Relaxed structures: ZnIn2

One point defect at a time was put into ZnIn2: Zn-on-In antisite; O interstitial. The perfect cell has 24 atoms. Its lattice was held, and the atoms relaxed.

ZnIn2 (Fm-3m), relaxed in r2SCAN+rVV10:
{"group": "Fm-3m", "cell": {"a": 6.501}, "sites": [["In", "8c", 0.25, 0.25, 0.25], ["Zn", "4a", 0, 0, 0]]}

A neutral Zn-on-In antisite in ZnIn2 (Fm-3m), 24-atom cell, relaxed in r2SCAN:
{"group": "F-43m", "cell": {"a": 13.085}, "sites": [["In", "4b", 0, 0, 0.5], ["In", "4c", 0.25, 0.25, 0.25], ["In", "4d", 0.25, 0.25, 0.75], ["In", "24f", 0, 0, 0.2459], ["In", "24g", 0.0011, 0.25, 0.25], ["Zn", "4a", 0, 0, 0], ["Zn", "16e", 0.1209, 0.1209, 0.1209], ["Zn", "16e", 0.1245, 0.1245, 0.6245]]}

A neutral Zn-on-In antisite in ZnIn2 (Fm-3m), 24-atom cell, relaxed in PBEsol:
{"group": "F-43m", "cell": {"a": 13.006}, "sites": [["In", "4b", 0, 0, 0.5], ["In", "4c", 0.25, 0.25, 0.25], ["In", "4d", 0.25, 0.25, 0.75], ["In", "24f", 0, 0, 0.2462], ["In", "24g", 0.0012, 0.25, 0.25], ["Zn", "4a", 0, 0, 0], ["Zn", "16e", 0.1207, 0.1207, 0.1207], ["Zn", "16e", 0.1246, 0.1246, 0.6246]]}

A neutral Zn-on-In antisite in ZnIn2 (Fm-3m), 24-atom cell, relaxed in r2SCAN+rVV10:
{"group": "F-43m", "cell": {"a": 13.003}, "sites": [["In", "4b", 0, 0, 0.5], ["In", "4c", 0.25, 0.25, 0.25], ["In", "4d", 0.25, 0.25, 0.75], ["In", "24f", 0, 0, 0.246], ["In", "24g", 0.0011, 0.25, 0.25], ["Zn", "4a", 0, 0, 0], ["Zn", "16e", 0.121, 0.121, 0.121], ["Zn", "16e", 0.1245, 0.1245, 0.6245]]}

A neutral O interstitial in ZnIn2 (Fm-3m), 24-atom cell, relaxed in r2SCAN:
25
Lattice="0 6.5427 6.5427 6.5427 0 6.5427 6.5427 6.5427 0" pbc="T T T"
In 1.636 1.684 1.646
In 4.909 4.852 1.56
Zn 3.314 0.027 3.294
Zn 0.029 3.313 3.309
Zn 3.373 6.402 3.323
In 4.993 1.618 4.802
In 5.019 4.702 4.79
In 8.249 4.848 4.904
In 4.932 8.134 4.893
In 8.111 8.093 4.877
In 1.688 4.957 4.966
Zn 6.498 0.073 6.52
Zn 6.477 6.384 6.459
Zn 9.833 9.353 6.526
Zn 3.294 9.779 6.52
O 2.867 4.675 6.876
In 4.83 4.895 8.111
In 4.923 8.114 8.113
In 8.19 4.861 8.168
In 8.186 7.915 8.173
In 11.49 8.146 8.275
In 7.964 11.7 8.384
Zn 6.689 9.669 9.663
In 8.243 8.127 11.432
In 11.474 11.436 11.44

A neutral O interstitial in ZnIn2 (Fm-3m), 24-atom cell, relaxed in r2SCAN+rVV10:
25
Lattice="0 6.5014 6.5014 6.5014 0 6.5014 6.5014 6.5014 0" pbc="T T T"
In 1.626 1.67 1.639
In 4.876 4.819 1.554
Zn 0.037 3.283 3.301
Zn 3.348 6.366 3.298
In 4.963 1.605 4.764
In 4.979 4.676 4.765
In 8.192 4.812 4.873
In 1.66 4.931 4.92
In 8.066 8.035 4.853
In 4.901 8.076 4.867
Zn 6.437 6.34 6.426
Zn 6.45 0.077 6.485
Zn 9.783 9.309 6.476
Zn 3.27 9.712 6.481
O 2.856 4.673 6.806
In 8.137 4.83 8.118
In 4.81 4.851 8.073
In 8.141 7.878 8.114
In 4.892 8.056 8.063
In 11.415 8.102 8.227
In 7.916 11.62 8.325
Zn 6.646 9.609 9.6
Zn 3.293 6.519 9.773
In 8.188 8.074 11.36
In 11.398 11.361 11.375
